Relaxed structures: YLuTa2O8

In YLuTa2O8, every Y atom was replaced by Al, Sc or La. Each began in the structure of YLuTa2O8, and the atoms and the lattice relaxed within its symmetry.

YLuTa2O8 (P2), relaxed in SCAN (VASP):
{"group": "P2", "cell": {"a": 5.068, "b": 5.405, "c": 5.271, "beta": 95.97}, "sites": [["Lu", "1a", 0, 0.2372, 0], ["O", "2e", 0.2506, 0.9221, 0.8476], ["O", "2e", 0.2511, 0.0811, 0.3414], ["O", "2e", 0.2637, 0.4357, 0.7396], ["O", "2e", 0.2664, 0.5608, 0.2377], ["Ta", "1c", 0.5, 0.7004, 0], ["Ta", "1d", 0.5, 0.2992, 0.5], ["Y", "1b", 0, 0.7638, 0.5]]}

AlLuTa2O8 (P2), relaxed in SCAN (VASP):
{"group": "P2", "cell": {"a": 4.73, "b": 5.636, "c": 5.052, "beta": 90.86}, "sites": [["Al", "1b", 0, 0.8299, 0.5], ["Lu", "1a", 0, 0.1783, 0], ["O", "2e", 0.2274, 0.8706, 0.8156], ["O", "2e", 0.2355, 0.1018, 0.3629], ["O", "2e", 0.2576, 0.619, 0.3215], ["O", "2e", 0.3026, 0.3993, 0.8197], ["Ta", "1c", 0.5, 0.6865, 0], ["Ta", "1d", 0.5, 0.3238, 0.5]]}

LaLuTa2O8 (P2), relaxed in SCAN (VASP):
{"group": "P2", "cell": {"a": 5.166, "b": 5.584, "c": 5.347, "beta": 95.95}, "sites": [["La", "1b", 0, 0.7669, 0.5], ["Lu", "1a", 0, 0.2271, 0], ["O", "2e", 0.2525, 0.9132, 0.8674], ["O", "2e", 0.2539, 0.1013, 0.3418], ["O", "2e", 0.2665, 0.4247, 0.7533], ["O", "2e", 0.2838, 0.5638, 0.2484], ["Ta", "1c", 0.5, 0.6907, 0], ["Ta", "1d", 0.5, 0.3094, 0.5]]}

LaLuTa2O8 (P2), held on the lattice of YLuTa2O8, relaxed in r2SCAN (VASP):
{"group": "P2", "cell": {"a": 5.095, "b": 5.441, "c": 5.284, "beta": 96.31}, "sites": [["La", "1b", 0, 0.766, 0.5], ["Lu", "1a", 0, 0.2358, 0], ["O", "2e", 0.2551, 0.9268, 0.8612], ["O", "2e", 0.2563, 0.0873, 0.3367], ["O", "2e", 0.2657, 0.4326, 0.7449], ["O", "2e", 0.2714, 0.5533, 0.2349], ["Ta", "1c", 0.5, 0.6944, 0], ["Ta", "1d", 0.5, 0.304, 0.5]]}

LaLuTa2O8 (P2), held on the lattice of YLuTa2O8, relaxed in PBEsol (VASP):
{"group": "P2", "cell": {"a": 5.081, "b": 5.403, "c": 5.259, "beta": 96.58}, "sites": [["La", "1b", 0, 0.7658, 0.5], ["Lu", "1a", 0, 0.2365, 0], ["O", "2e", 0.2544, 0.9293, 0.8606], ["O", "2e", 0.2555, 0.0843, 0.336], ["O", "2e", 0.2655, 0.4345, 0.7445], ["O", "2e", 0.2696, 0.5518, 0.2344], ["Ta", "1c", 0.5, 0.6938, 0], ["Ta", "1d", 0.5, 0.3041, 0.5]]}
